Relaxed structures: PdSe2

In PdSe2, one Pd atom in 8 was replaced by Co, Cu or Ir. All runs used one cell of 24 atoms, in which the atoms and the lattice relaxed.

Co substituting for Pd in PdSe2 (Pa-3), 1 in 8, relaxed in PBE (VASP):
{"group": "R-3", "cell": {"a": 8.771, "c": 21.61}, "sites": [["Co", "3b", 0, 0, 0.5], ["Pd", "3a", 0, 0, 0], ["Pd", "9d", 0, 0.5, 0.5], ["Pd", "9e", 0, 0.5, 0], ["Se", "6c", 0, 0, 0.1929], ["Se", "6c", 0, 0, 0.306], ["Se", "18f", 0.0143, 0.7549, 0.0644], ["Se", "18f", 0.016, 0.7736, 0.5604]]}

Cu substituting for Pd in PdSe2 (Pa-3), 1 in 8, relaxed in PBE (VASP):
{"group": "R-3", "cell": {"a": 8.863, "c": 21.61}, "sites": [["Cu", "3a", 0, 0, 0], ["Pd", "3b", 0, 0, 0.5], ["Pd", "9d", 0, 0.5, 0.5], ["Pd", "9e", 0, 0.5, 0], ["Se", "6c", 0, 0, 0.1935], ["Se", "6c", 0, 0, 0.3062], ["Se", "18f", 0.0157, 0.2581, 0.0641], ["Se", "18f", 0.019, 0.2589, 0.5649]]}

Ir substituting for Pd in PdSe2 (Pa-3), 1 in 8, relaxed in PBE (VASP):
{"group": "R-3", "cell": {"a": 8.812, "c": 21.773}, "sites": [["Ir", "3b", 0, 0, 0.5], ["Pd", "3a", 0, 0, 0], ["Pd", "9d", 0, 0.5, 0.5], ["Pd", "9e", 0, 0.5, 0], ["Se", "6c", 0, 0, 0.1933], ["Se", "6c", 0, 0, 0.3053], ["Se", "18f", 0.0109, 0.7528, 0.0643], ["Se", "18f", 0.0186, 0.7685, 0.5629]]}
